Relaxed structures: TaSe2

In TaSe2, one Ta atom in 12 (site 2 of 2) was replaced by Pd, Re or Au. All runs used one cell of 36 atoms, in which the atoms and the lattice relaxed.

Pd substituting for Ta (site 2 of 2) in TaSe2 (P63/mmc), 1 in 12, relaxed in r2SCAN+D3(BJ):
{"group": "P-62m", "cell": {"a": 6.014, "c": 25.185}, "sites": [["Pd", "1b", 0, 0, 0.5], ["Se", "6i", 0, 0.3333, 0.0654], ["Se", "6i", 0, 0.3345, 0.3147], ["Se", "6i", 0, 0.6534, 0.4343], ["Se", "6i", 0, 0.6671, 0.1848], ["Ta", "1a", 0, 0, 0], ["Ta", "2c", "1/3", "2/3", 0], ["Ta", "2d", "1/3", "2/3", 0.5], ["Ta", "2e", 0, 0, 0.2501], ["Ta", "4h", "1/3", "2/3", 0.2495]]}

Pd substituting for Ta (site 2 of 2) in TaSe2 (P63/mmc), 1 in 12, relaxed in rVV10:
{"group": "P-62m", "cell": {"a": 6.1, "c": 25.378}, "sites": [["Pd", "1b", 0, 0, 0.5], ["Se", "6i", 0, 0.3328, 0.1839], ["Se", "6i", 0, 0.3472, 0.4334], ["Se", "6i", 0, 0.6653, 0.3155], ["Se", "6i", 0, 0.6667, 0.0662], ["Ta", "1a", 0, 0, 0], ["Ta", "2c", "1/3", "2/3", 0], ["Ta", "2d", "1/3", "2/3", 0.5], ["Ta", "2e", 0, 0, 0.2502], ["Ta", "4h", "1/3", "2/3", 0.2494]]}

Pd substituting for Ta (site 2 of 2) in TaSe2 (P63/mmc), 1 in 12, relaxed in HSE06+D3(BJ):
{"group": "P-62m", "cell": {"a": 5.896, "c": 24.049}, "sites": [["Pd", "1b", 0, 0, 0.5], ["Se", "6i", 0, 0.3324, 0.1809], ["Se", "6i", 0, 0.3446, 0.431], ["Se", "6i", 0, 0.6641, 0.3184], ["Se", "6i", 0, 0.6667, 0.0687], ["Ta", "1a", 0, 0, 0], ["Ta", "2c", "1/3", "2/3", 0], ["Ta", "2d", "1/3", "2/3", 0.5], ["Ta", "2e", 0, 0, 0.2504], ["Ta", "4h", "1/3", "2/3", 0.2493]]}

Re substituting for Ta (site 2 of 2) in TaSe2 (P63/mmc), 1 in 12, relaxed in r2SCAN+D3(BJ):
{"group": "P-62m", "cell": {"a": 5.968, "c": 25.247}, "sites": [["Re", "1b", 0, 0, 0.5], ["Se", "6i", 0, 0.3264, 0.4355], ["Se", "6i", 0, 0.3332, 0.1847], ["Se", "6i", 0, 0.6666, 0.3152], ["Se", "6i", 0, 0.6667, 0.0656], ["Ta", "1a", 0, 0, 0], ["Ta", "2c", "1/3", "2/3", 0], ["Ta", "2d", "1/3", "2/3", 0.5], ["Ta", "2e", 0, 0, 0.25], ["Ta", "4h", "1/3", "2/3", 0.2499]]}

Re substituting for Ta (site 2 of 2) in TaSe2 (P63/mmc), 1 in 12, relaxed in rVV10:
{"group": "P-62m", "cell": {"a": 6.053, "c": 25.47}, "sites": [["Re", "1b", 0, 0, 0.5], ["Se", "6i", 0, 0.3268, 0.4348], ["Se", "6i", 0, 0.3332, 0.1839], ["Se", "6i", 0, 0.6666, 0.3161], ["Se", "6i", 0, 0.6667, 0.0664], ["Ta", "1a", 0, 0, 0], ["Ta", "2c", "1/3", "2/3", 0], ["Ta", "2d", "1/3", "2/3", 0.5], ["Ta", "2e", 0, 0, 0.2501], ["Ta", "4h", "1/3", "2/3", 0.25]]}

Re substituting for Ta (site 2 of 2) in TaSe2 (P63/mmc), 1 in 12, relaxed in HSE06+D3(BJ):
{"group": "P-62m", "cell": {"a": 5.858, "c": 24.098}, "sites": [["Re", "1b", 0, 0, 0.5], ["Se", "6i", 0, 0.3264, 0.4324], ["Se", "6i", 0, 0.3332, 0.181], ["Se", "6i", 0, 0.6664, 0.3189], ["Se", "6i", 0, 0.6667, 0.0689], ["Ta", "1a", 0, 0, 0], ["Ta", "2c", "1/3", "2/3", 0], ["Ta", "2d", "1/3", "2/3", 0.5], ["Ta", "2e", 0, 0, 0.2501], ["Ta", "4h", "1/3", "2/3", 0.2499]]}

Au substituting for Ta (site 2 of 2) in TaSe2 (P63/mmc), 1 in 12, relaxed in r2SCAN+D3(BJ):
{"group": "P-62m", "cell": {"a": 6.039, "c": 25.193}, "sites": [["Au", "1a", 0, 0, 0], ["Se", "6i", 0, 0.3333, 0.4348], ["Se", "6i", 0, 0.334, 0.1862], ["Se", "6i", 0, 0.6396, 0.067], ["Se", "6i", 0, 0.667, 0.3157], ["Ta", "1b", 0, 0, 0.5], ["Ta", "2c", "1/3", "2/3", 0], ["Ta", "2d", "1/3", "2/3", 0.5], ["Ta", "2e", 0, 0, 0.2508], ["Ta", "4h", "1/3", "2/3", 0.2511]]}

Au substituting for Ta (site 2 of 2) in TaSe2 (P63/mmc), 1 in 12, relaxed in rVV10:
{"group": "P-62m", "cell": {"a": 6.127, "c": 25.379}, "sites": [["Au", "1b", 0, 0, 0.5], ["Se", "6i", 0, 0.333, 0.1835], ["Se", "6i", 0, 0.3612, 0.432], ["Se", "6i", 0, 0.6658, 0.3147], ["Se", "6i", 0, 0.6667, 0.066], ["Ta", "1a", 0, 0, 0], ["Ta", "2c", "1/3", "2/3", 0], ["Ta", "2d", "1/3", "2/3", 0.5], ["Ta", "2e", 0, 0, 0.2493], ["Ta", "4h", "1/3", "2/3", 0.2489]]}

Au substituting for Ta (site 2 of 2) in TaSe2 (P63/mmc), 1 in 12, relaxed in HSE06+D3(BJ):
{"group": "P-62m", "cell": {"a": 5.931, "c": 24.046}, "sites": [["Au", "1b", 0, 0, 0.5], ["Se", "6i", 0, 0.3333, 0.0684], ["Se", "6i", 0, 0.3349, 0.3175], ["Se", "6i", 0, 0.6408, 0.4296], ["Se", "6i", 0, 0.6672, 0.1807], ["Ta", "1a", 0, 0, 0], ["Ta", "2c", "1/3", "2/3", 0], ["Ta", "2d", "1/3", "2/3", 0.5], ["Ta", "2e", 0, 0, 0.2494], ["Ta", "4h", "1/3", "2/3", 0.2488]]}
